Relaxed structures: Ba3Ti2SnO9

Biaxial strain was applied to Ba3Ti2SnO9 in the (001) plane. Positive strain is tensile. The atoms and the rest of the lattice relaxed, so that the only stress is the imposed one.

Ba3Ti2SnO9 (Cmmm), +1% biaxial strain in the (001) plane, relaxed in PBE (VASP):
{"group": "Cmmm", "cell": {"a": 5.827, "b": 17.483, "c": 4.068}, "sites": [["Ba", "2d", 0, 0, 0.5], ["Ba", "4j", 0, 0.3302, 0.5], ["O", "2c", 0, 0.5, 0.5], ["O", "4e", 0.25, 0.25, 0], ["O", "4j", 0, 0.1689, 0.5], ["O", "8p", 0.242, 0.0863, 0], ["Sn", "2b", 0, 0.5, 0], ["Ti", "4i", 0, 0.1676, 0]]}

Ba3Ti2SnO9 (Cmmm), +2% biaxial strain in the (001) plane, relaxed in PBE (VASP):
{"group": "Cmmm", "cell": {"a": 5.885, "b": 17.656, "c": 4.041}, "sites": [["Ba", "2d", 0, 0, 0.5], ["Ba", "4j", 0, 0.3299, 0.5], ["O", "2c", 0, 0.5, 0.5], ["O", "4e", 0.25, 0.25, 0], ["O", "4j", 0, 0.1689, 0.5], ["O", "8p", 0.2418, 0.0863, 0], ["Sn", "2b", 0, 0.5, 0], ["Ti", "4i", 0, 0.1673, 0]]}

Ba3Ti2SnO9 (Cmmm), +2% biaxial strain in the (001) plane, other dimensions held, relaxed in PBE (VASP):
{"group": "Cmmm", "cell": {"a": 5.885, "b": 17.656, "c": 4.096}, "sites": [["Ba", "2d", 0, 0, 0.5], ["Ba", "4j", 0, 0.3298, 0.5], ["O", "2c", 0, 0.5, 0.5], ["O", "4e", 0.25, 0.25, 0], ["O", "4j", 0, 0.169, 0.5], ["O", "8p", 0.2417, 0.0863, 0], ["Sn", "2b", 0, 0.5, 0], ["Ti", "4i", 0, 0.1674, 0]]}
